Relaxed structures: NaCaClBr2

In NaCaClBr2, one Br atom in 12 was replaced by Se, Te or I. All runs used one cell of 30 atoms, in which the atoms and the lattice relaxed.

NaCaClBr2 (Cmcm), relaxed in HSE06:
{"group": "Cmcm", "cell": {"a": 4.175, "b": 13.563, "c": 10.058}, "sites": [["Br", "8f", 0, 0.3603, 0.5636], ["Ca", "4a", 0, 0, 0], ["Cl", "4c", 0, 0.0852, 0.75], ["Na", "4c", 0, 0.2749, 0.25]]}

Se substituting for Br in NaCaClBr2 (Cmcm), 1 in 12, spin-polarized, relaxed in HSE06:
30
Lattice="6.278 6.8281 0.1052 -6.278 6.8281 0.1052 0 0.1576 10.0295" pbc="T T T"
Ca -0.017 0.046 0.041
Ca -2.076 6.874 0.146
Br 0.047 8.749 0.727
Br 4.138 8.749 0.727
Br -4.185 8.755 0.736
Na 2.093 10.529 2.253
Na -0.018 3.851 2.65
Cl 2.093 5.712 2.634
Cl -2.19 5.675 2.66
Na -2.074 10.679 2.755
Cl 0.097 12.503 2.765
Br -4.185 8.805 4.489
Br -0.01 8.806 4.48
Br 4.195 8.806 4.48
Ca 2.093 6.91 5.11
Ca -6.259 6.889 5.166
Ca -2.112 6.889 5.166
Br 0.02 5.003 5.76
Br 4.165 5.003 5.76
Se -4.185 5 6.102
Na -2.12 3.134 7.364
Cl -0.012 1.301 7.535
Na 0.027 9.962 7.469
Na 2.093 3.173 7.578
Cl 2.093 8.032 7.61
Cl -2.081 8.13 7.64
Br -4.185 5.193 9.411
Br -0.029 5.096 9.569
Br 4.215 5.096 9.569
Ca 2.093 6.952 10.129

Se substituting for Br in NaCaClBr2 (Cmcm), 1 in 12, spin-polarized, relaxed in PBEsol:
30
Lattice="6.1685 6.6846 0.0669 -6.1685 6.6846 0.0669 0 0.1005 9.852" pbc="T T T"
Ca -0.018 0.042 0.03
Ca -2.038 6.727 0.097
Br -4.112 8.593 0.708
Br 0.041 8.599 0.68
Br 4.071 8.599 0.68
Na 2.056 10.193 2.411
Na -0.014 3.682 2.548
Cl 2.056 5.571 2.529
Cl -2.164 5.53 2.558
Na -2.042 10.367 2.615
Cl 0.108 12.214 2.624
Br -0.004 8.627 4.348
Br 4.116 8.627 4.348
Br -4.112 8.623 4.364
Ca -6.139 6.709 5.041
Ca -2.085 6.709 5.041
Ca 2.056 6.739 4.978
Br 0.023 4.845 5.609
Br 4.09 4.845 5.609
Se -4.112 4.855 5.984
Na -2.066 3.096 7.283
Cl -0.011 1.251 7.404
Na 2.056 3.141 7.409
Cl 2.056 7.837 7.44
Na 0.01 9.781 7.35
Cl -2.045 7.935 7.471
Br -4.112 5.011 9.1
Br -0.03 4.904 9.317
Br 4.142 4.904 9.317
Ca 2.056 6.756 9.901

Se substituting for Br in NaCaClBr2 (Cmcm), 1 in 12, spin-polarized, relaxed in r2SCAN:
30
Lattice="6.2204 6.7375 0.0637 -6.2204 6.7375 0.0637 0 0.0952 9.9906" pbc="T T T"
Ca -0.012 0.03 0.028
Ca -2.061 6.767 0.091
Br -4.147 8.65 0.718
Br 0.033 8.643 0.703
Br 4.114 8.643 0.703
Na 2.073 10.326 2.302
Na -0.009 3.711 2.589
Cl -2.155 5.576 2.593
Cl 2.073 5.612 2.565
Na -2.065 10.449 2.653
Cl 0.082 12.314 2.657
Br -4.147 8.689 4.414
Br -0.001 8.702 4.411
Br 4.148 8.702 4.411
Ca 2.073 6.798 5.046
Ca -6.204 6.773 5.095
Ca -2.09 6.773 5.095
Br 0.024 4.894 5.698
Br 4.123 4.894 5.698
Se -4.147 4.89 6.022
Na -2.085 3.112 7.383
Na 0.011 9.85 7.447
Cl -0.003 1.248 7.508
Na 2.073 3.161 7.525
Cl 2.073 7.904 7.548
Cl -2.07 7.986 7.571
Br -4.147 5.008 9.322
Br -0.027 4.934 9.438
Br 4.174 4.934 9.438
Ca 2.073 6.798 10.04

Te substituting for Br in NaCaClBr2 (Cmcm), 1 in 12, spin-polarized, relaxed in HSE06:
30
Lattice="6.322 6.8661 0.0926 -6.322 6.8661 0.0926 0 0.1393 10.0784" pbc="T T T"
Ca -0.009 0.064 0.039
Ca -2.099 6.93 0.131
Br -4.215 8.807 0.716
Br 0.08 8.76 0.662
Br 4.135 8.76 0.662
Na 2.107 10.61 2.3
Cl -2.177 5.736 2.648
Cl 2.107 5.752 2.59
Na -0.009 3.92 2.726
Cl 0.07 12.602 2.74
Na -2.098 10.786 2.818
Br -0.002 8.87 4.423
Br 4.217 8.87 4.423
Br -4.215 8.844 4.499
Ca -2.068 6.962 5.137
Ca 2.107 6.983 5.072
Ca 6.282 6.962 5.137
Br 0.059 5.058 5.717
Br 4.155 5.058 5.717
Te -4.215 4.904 6.152
Na 2.107 3.15 7.368
Cl 0.001 1.284 7.554
Cl 2.107 8 7.615
Cl -2.108 8.15 7.647
Na -2.102 3.079 7.705
Na -0.005 9.945 7.797
Br -0.079 5.097 9.573
Br 4.293 5.097 9.573
Br -4.215 5.201 9.57
Ca 2.107 6.899 10.111

Te substituting for Br in NaCaClBr2 (Cmcm), 1 in 12, spin-polarized, relaxed in PBEsol:
30
Lattice="6.2103 6.7149 0.0417 -6.2103 6.7149 0.0417 0 0.0634 9.9112" pbc="T T T"
Ca -0.009 0.048 0.026
Ca -2.061 6.763 0.068
Br 0.052 8.603 0.633
Br 4.088 8.603 0.633
Br -4.14 8.636 0.676
Na 2.07 10.311 2.316
Cl -2.132 5.577 2.534
Cl 2.07 5.601 2.496
Na 0.001 3.723 2.58
Na -2.071 10.437 2.622
Cl 0.062 12.292 2.575
Br 0.01 8.678 4.312
Br 4.131 8.678 4.312
Br -4.14 8.647 4.356
Ca -2.039 6.775 4.995
Ca 2.07 6.783 4.954
Ca 6.18 6.775 4.995
Br 0.047 4.884 5.586
Br 4.093 4.884 5.586
Te -4.14 4.738 5.993
Na 2.07 3.13 7.319
Cl 0.025 1.201 7.436
Na -2.029 3.01 7.528
Cl 2.07 7.791 7.459
Cl -2.095 7.916 7.477
Na -0.041 9.725 7.57
Br -0.053 4.883 9.332
Br 4.193 4.883 9.332
Br -4.14 4.971 9.309
Ca 2.07 6.705 9.912

Te substituting for Br in NaCaClBr2 (Cmcm), 1 in 12, spin-polarized, relaxed in r2SCAN:
30
Lattice="6.265 6.7781 0.044 -6.265 6.7781 0.044 0 0.0665 10.0464" pbc="T T T"
Ca -0.007 0.052 0.028
Ca -2.081 6.83 0.072
Br 0.061 8.668 0.637
Br 4.115 8.668 0.637
Br -4.177 8.712 0.698
Na 2.088 10.437 2.286
Cl 2.088 5.649 2.523
Cl -2.133 5.636 2.574
Cl 0.045 12.414 2.618
Na 0.004 3.77 2.656
Na -2.092 10.548 2.7
Br 0.003 8.751 4.35
Br 4.173 8.751 4.35
Br -4.177 8.72 4.419
Ca 2.088 6.859 5.009
Ca -2.048 6.841 5.065
Ca 6.225 6.841 5.065
Br 0.058 4.939 5.658
Br 4.118 4.939 5.658
Te -4.177 4.786 6.068
Na 2.088 3.145 7.361
Cl 0.016 1.222 7.535
Cl 2.088 7.864 7.555
Cl -2.104 8 7.579
Na -2.065 3.037 7.69
Na -0.024 9.815 7.734
Br -0.065 4.935 9.443
Br 4.242 4.935 9.443
Br -4.177 5.016 9.498
Ca 2.088 6.752 10.036

I substituting for Br in NaCaClBr2 (Cmcm), 1 in 12, relaxed in HSE06:
30
Lattice="6.312 6.8447 0.0366 -6.312 6.8447 0.0366 0 0.0548 10.1003" pbc="T T T"
Ca 0.003 0.025 0.007
Ca -2.107 6.87 0.044
Br 0.039 8.717 0.617
Br 4.169 8.717 0.617
Br -4.208 8.759 0.658
Cl 2.104 5.698 2.524
Na 2.104 10.689 2.489
Na 0.001 3.844 2.646
Cl -2.086 5.729 2.569
Cl -0.018 12.574 2.606
Na -2.105 10.689 2.683
Br -0.015 8.773 4.345
Br 4.223 8.773 4.345
Br -4.208 8.757 4.456
Ca 2.104 6.918 5.026
Ca -2.046 6.909 5.076
Ca 6.254 6.909 5.076
Br 0.047 4.994 5.679
Br 4.161 4.994 5.679
I -4.208 4.817 5.827
Na 2.104 3.082 7.411
Cl -0.01 1.212 7.564
Cl 2.104 8.004 7.576
Cl -2.094 8.057 7.601
Na -2.104 3.067 7.838
Na 0 9.912 7.874
Br -0.049 4.986 9.485
Br 4.257 4.986 9.485
Br -4.208 4.999 9.633
Ca 2.104 6.831 10.079

I substituting for Br in NaCaClBr2 (Cmcm), 1 in 12, relaxed in PBEsol:
30
Lattice="6.2018 6.705 0.013 -6.2018 6.705 0.013 0 0.0196 9.9426" pbc="T T T"
Ca 0.003 0.019 0.007
Ca -2.07 6.724 0.02
Br -4.135 8.612 0.644
Br 0.021 8.583 0.614
Br 4.114 8.583 0.614
Na 2.067 10.397 2.425
Na 0.006 3.676 2.527
Cl -2.044 5.595 2.501
Cl 2.067 5.57 2.469
Na -2.073 10.381 2.54
Cl -0.024 12.3 2.514
Br -4.135 8.593 4.348
Br -0.001 8.6 4.269
Br 4.135 8.6 4.269
Ca 2.067 6.734 4.944
Ca -2.013 6.758 4.97
Ca 6.147 6.758 4.97
Br 0.028 4.838 5.592
Br 4.106 4.838 5.592
I -4.135 4.688 5.707
Na 2.067 3.077 7.363
Cl 2.067 7.824 7.449
Cl 0.005 1.16 7.455
Cl -2.072 7.865 7.468
Na -2.046 3.029 7.644
Na -0.021 9.734 7.657
Br -0.026 4.833 9.307
Br 4.161 4.833 9.307
Br -4.135 4.836 9.438
Ca 2.067 6.689 9.922

I substituting for Br in NaCaClBr2 (Cmcm), 1 in 12, relaxed in r2SCAN:
30
Lattice="6.2573 6.7705 0.0182 -6.2573 6.7705 0.0182 0 0.0273 10.0592" pbc="T T T"
Ca 0.002 0.025 0.008
Ca -2.088 6.795 0.026
Br 0.03 8.655 0.619
Br 4.141 8.655 0.619
Br -4.172 8.69 0.665
Na 2.086 10.512 2.45
Cl -2.061 5.648 2.535
Cl 2.086 5.619 2.496
Na 0.006 3.726 2.591
Na -2.092 10.496 2.61
Cl -0.025 12.418 2.554
Br -0.01 8.678 4.302
Br 4.181 8.678 4.302
Br -4.172 8.672 4.403
Ca -2.03 6.823 5.036
Ca 2.086 6.815 4.995
Ca 6.201 6.823 5.036
Br 0.039 4.899 5.656
Br 4.133 4.899 5.656
I -4.172 4.742 5.795
Na 2.086 3.1 7.405
Cl -0.002 1.188 7.54
Cl 2.086 7.905 7.536
Cl -2.084 7.958 7.558
Na -2.074 3.058 7.781
Na -0.011 9.828 7.8
Br -0.037 4.893 9.408
Br 4.209 4.893 9.408
Br -4.172 4.9 9.564
Ca 2.086 6.746 10.033
